HfPtVS6 (P-31m)

HfPtVS6 was modelled from HfZrVS6 (P312; itself made from HfS2 by substitution) by replacing Zr by Pt, then rearranging the V and Pt atoms into a pattern of space group P-31m.

Method
VASP relaxed the cell in r2SCAN+D3(BJ), with PBE PAW potentials (S, V_sv, Hf_pv, Pt), a 500 eV cutoff, Gaussian smearing of 0.1 eV. A copy was also relaxed with rev-vdW-DF2 (VASP).

Computing times, on virtual CPUs of a shared Intel Xeon server
Method | k-points | One run
r2SCAN+D3(BJ) (VASP) | 6×6×3 | not given
r2SCAN+D3(BJ) (GPAW) | 6×6×3 | 26 min on 8 CPUs
rev-vdW-DF2 (VASP) | 6×6×3 | not given
v2-sregTM (VASP) | 6×6×3 | not given
HSE06+D3(BJ) (VASP) | 4×4×2 | not given
PBEsol+DMFT (w2dynamics) | 6×6×4 | not given
One run is the wall time to compute the 18-atom cell from scratch, at fixed geometry with those k-points, plus any analysis of its bands, orbitals and charges, which differs between methods. DMFT's k-points and times are for primitive cells, which can have fewer atoms, and one run covers its bands and all the iterations of its loop.

r2SCAN+D3(BJ) tends to overstate a metal's moments. The formation energy's elemental references include the S8 molecule. The density of states is a broadened average over interpolated bands, and can be 20% or more from the value at the Fermi level itself. Bulk HfPtVS6 (P-31m order) was computed with parallel spins. At its relaxed geometry under rev-vdW-DF2, one antiparallel start ends about 80 meV per magnetic atom higher, and no other order was tried.

Structure
The crystal is trigonal (P-31m). Its primitive cell in fractional coordinates:
a, b, c = 5.961, 5.961, 11.595 Å; α, β, γ = 90°, 90°, 120°
S 0.318 0.3392 0.3784
S 0.3213 0.3392 0.879
S 0.0179 0.3392 0.121
S 0.0212 0.3392 0.6216
S 0.0212 0.6908 0.3784
S 0.0179 0.6875 0.879
S 0.6696 0.6875 0.121
S 0.6696 0.6908 0.6216
S 0.6696 0.9876 0.3784
S 0.6696 0.9909 0.879
S 0.3213 0.9909 0.121
S 0.318 0.9876 0.6216
V 0.3363 0.6726 0
V 0.0029 0.0059 0
Pt 0.3363 0.6726 0.5
Pt 0.0029 0.0059 0.5
Hf 0.6696 0.3392 0
Hf 0.6696 0.3392 0.5

Properties
Method | Formation energy (eV/atom) | Spin moment per atom (μB) | Volume per atom (Å³) | Density of states within 0.4 eV of E_F (states/eV per atom)
r2SCAN+D3(BJ) | −1.089 | 0.11 | 19.82 | 0.29
rev-vdW-DF2 | −1.001 | 0.11 | 19.64 | 0.35

It has no band gap in r2SCAN+D3(BJ), and the states at the Fermi level are mainly V d and S p. Dynamical mean-field theory (PBEsol+DMFT in w2dynamics; U = 4.9 eV and J = 0.64 eV on V d; a static U of 3 eV on S p) describes the paramagnet at 600 K. Such results depend on U and J, and some true Mott insulators stay metals. The paramagnet is a metal whose quasiparticles are damped, so its mass enhancement is rough. It has a mass enhancement of 1.8 and unscreened d moments of up to 0.9 μB.